Relaxed structures: GaCuO2

Films of GaCuO2 with (10-10) faces were cut to different thicknesses. Each has the bulk's composition, and bare surfaces. The in-plane lattice was held at the bulk's, and all atoms relaxed.

The (10-10) surface of GaCuO2 (P63/mmc), 5.2 Å film, relaxed in PBE:
16
Lattice="3.0174 0 0 0 11.5399 0 0 0 17.3614" pbc="T T F"
O 0 1.03 6.533
O 0 4.74 6.533
Cu 0 2.885 6.598
Ga 1.509 0.279 7.427
Ga 1.509 5.491 7.427
O 0 6.776 8.089
O 0 10.533 8.089
Cu 0 8.655 8.177
Cu 1.509 2.885 9.184
O 1.509 1.006 9.273
O 1.509 4.763 9.273
Ga 0 6.049 9.934
Ga 0 11.261 9.934
O 1.509 6.8 10.829
Cu 1.509 8.655 10.763
O 1.509 10.509 10.829

The (10-10) surface of GaCuO2 (P63/mmc), 7.9 Å film, relaxed in PBE:
24
Lattice="3.0174 0 0 0 11.5399 0 0 0 19.9782" pbc="T T F"
O 0 1.013 6.522
O 0 4.757 6.522
Cu 0 2.885 6.579
Ga 1.509 0.216 7.394
Ga 1.509 5.553 7.394
O 0 6.768 8.155
O 0 10.542 8.155
Cu 0 8.655 8.259
O 1.509 1.03 9.191
Cu 1.509 2.885 9.229
O 1.509 4.74 9.191
Ga 0 0 9.989
Ga 0 5.77 9.989
Cu 1.509 8.655 10.75
O 1.509 6.8 10.788
O 1.509 10.51 10.788
Cu 0 2.885 11.719
O 0 0.998 11.823
O 0 4.772 11.823
Ga 1.509 5.986 12.584
Ga 1.509 11.323 12.584
Cu 0 8.655 13.399
O 0 6.783 13.456
O 0 10.527 13.456

The (10-10) surface of GaCuO2 (P63/mmc), 10.5 Å film, relaxed in PBE:
32
Lattice="3.0174 0 0 0 11.5399 0 0 0 22.5951" pbc="T T F"
O 0 1.012 6.518
O 0 4.758 6.518
Cu 0 2.885 6.581
Ga 1.509 0.228 7.398
Ga 1.509 5.542 7.398
O 0 6.776 8.156
O 0 10.534 8.156
Cu 0 8.655 8.252
O 1.509 1.019 9.19
Cu 1.509 2.885 9.217
O 1.509 4.751 9.19
Ga 0 5.824 9.981
Ga 0 11.486 9.981
O 1.509 6.791 10.854
Cu 1.509 8.655 10.861
O 1.509 10.519 10.854
O 0 1.021 11.741
Cu 0 2.885 11.734
O 0 4.749 11.741
Ga 1.509 0.054 12.614
Ga 1.509 5.716 12.614
O 0 6.789 13.405
Cu 0 8.655 13.378
O 0 10.521 13.405
Cu 1.509 2.885 14.343
O 1.509 1.006 14.439
O 1.509 4.764 14.439
Ga 0 5.998 15.197
Ga 0 11.312 15.197
Cu 1.509 8.655 16.014
O 1.509 6.782 16.077
O 1.509 10.528 16.077

The (10-10) surface of GaCuO2 (P63/mmc), 13.1 Å film, relaxed in PBE:
40
Lattice="3.0174 0 0 0 11.5399 0 0 0 25.2119" pbc="T T F"
O 0 1.011 6.52
O 0 4.759 6.52
Cu 0 2.885 6.581
Ga 1.509 0.226 7.398
Ga 1.509 5.544 7.398
O 0 6.775 8.16
O 0 10.535 8.16
Cu 0 8.655 8.256
O 1.509 1.02 9.188
Cu 1.509 2.885 9.22
O 1.509 4.75 9.188
Ga 0 5.811 9.984
Ga 0 11.498 9.984
Cu 1.509 8.655 10.847
O 1.509 6.799 10.852
O 1.509 10.511 10.852
O 0 1.009 11.737
Cu 0 2.885 11.724
O 0 4.761 11.737
Ga 1.509 0 12.606
Ga 1.509 5.77 12.606
O 0 6.778 13.474
Cu 0 8.655 13.488
O 0 10.531 13.474
O 1.509 1.029 14.359
Cu 1.509 2.885 14.365
O 1.509 4.741 14.359
Ga 0 0.041 15.228
Ga 0 5.729 15.228
O 1.509 6.79 16.024
Cu 1.509 8.655 15.992
O 1.509 10.52 16.024
Cu 0 2.885 16.956
O 0 1.005 17.052
O 0 4.765 17.052
Ga 1.509 5.996 17.814
Ga 1.509 11.314 17.814
Cu 0 8.655 18.631
O 0 6.781 18.692
O 0 10.529 18.692
